Relaxed structures: HfN

In HfN, one Hf atom in 16 was replaced by Al, Zn or Er. All runs used one cell of 32 atoms, in which the atoms and the lattice relaxed.

HfN (Fm-3m), relaxed in PBEsol (VASP):
{"group": "Fm-3m", "cell": {"a": 4.49}, "sites": [["Hf", "4a", 0, 0, 0], ["N", "4b", 0, 0, 0.5]]}

Al substituting for Hf in HfN (Fm-3m), 1 in 16, relaxed in PBEsol (VASP):
{"group": "Im-3m", "cell": {"a": 8.942}, "sites": [["Al", "2a", 0, 0, 0], ["Hf", "6b", 0, 0, 0.5], ["Hf", "24h", 0, 0.2507, 0.2507], ["N", "8c", 0.25, 0.25, 0.25], ["N", "12d", 0, 0.25, 0.5], ["N", "12e", 0, 0, 0.2367]]}

Zn substituting for Hf in HfN (Fm-3m), 1 in 16, relaxed in PBEsol (VASP):
{"group": "Im-3m", "cell": {"a": 8.967}, "sites": [["Hf", "6b", 0, 0, 0.5], ["Hf", "24h", 0, 0.2501, 0.2501], ["N", "8c", 0.25, 0.25, 0.25], ["N", "12d", 0, 0.25, 0.5], ["N", "12e", 0, 0, 0.2488], ["Zn", "2a", 0, 0, 0]]}
